Cubic TiRuCoAl from first principles

The starting structure is a calculated one, made by putting other elements into a structure from the Materials Project or the Crystallography Open Database and relaxing it with the learned potential PET-OMat.

Our DFT code relaxed the cell in r2SCAN, with our DFT code's soft PAW datasets, plane waves to 500 eV, Gaussian smearing of 0.1 eV. That geometry also served for the hybrid HSE06 (VASP). A copy was also relaxed with PBEsol (our DFT code) and the machine-learned potential SevenNet-0.

Computing times, on virtual CPUs of a shared AMD EPYC server
Method | k-points | One run
r2SCAN (our DFT code) | 11×11×11 | 24 s on 1 CPU
r2SCAN (VASP) | 11×11×11 | not given
PBEsol (our DFT code) | 11×11×11 | 12 s on 1 CPU
MVS (VASP) | 11×11×11 | not given
r2SCAN+rVV10 (our DFT code) | 11×11×11 | 14 s on 1 CPU
HSE06 (VASP) | 6×6×6 | not given
SevenNet-0 | n/a | under 1 s on 1 CPU
One run is the wall time to compute the 4-atom cell from scratch, at fixed geometry with those k-points, plus any analysis of its bands, orbitals and charges, which differs between methods.

The properties listed below are for a state with no moment on Co. The density of states is a broadened average over interpolated bands, and can be 20% or more from the value at the Fermi level itself.

data_TiRuCoAl
_symmetry_space_group_name_H-M 'F-43m'
_symmetry_Int_Tables_number 216
_cell_length_a 5.917
_cell_length_b 5.917
_cell_length_c 5.917
_cell_angle_alpha 90
_cell_angle_beta 90
_cell_angle_gamma 90
loop_
_atom_site_label
_atom_site_fract_x
_atom_site_fract_y
_atom_site_fract_z
Al1 0 0 0.5
Ti1 0 0 0
Co1 0.25 0.25 0.25
Ru1 0.25 0.25 0.75

Property | Method and value
Band gap (eV) | r2SCAN gives 0.15, HSE06 gives 0.80, PBEsol gives 0.00
Formation energy (eV/atom) | r2SCAN gives −0.756, PBEsol gives −0.732, SevenNet-0 gives −0.751
Volume per atom (Å³) | r2SCAN gives 12.94, PBEsol gives 12.79, SevenNet-0 gives 13.42
Bulk modulus (GPa) | PBEsol gives 217, SevenNet-0 gives 209
Density of states at E_F (states/eV per atom) | PBEsol gives 0.09
Shear modulus (GPa) | PBEsol gives 126, SevenNet-0 gives 61
Debye temperature from elasticity (K) | PBEsol gives 574, SevenNet-0 gives 408
Highest phonon at Γ (cm⁻¹) | PBEsol gives 342, SevenNet-0 gives 273

The r2SCAN gap is so narrow that the bands may be crossed or inverted.

At 0 K, PBEsol finds no imaginary vibration at the zone centre.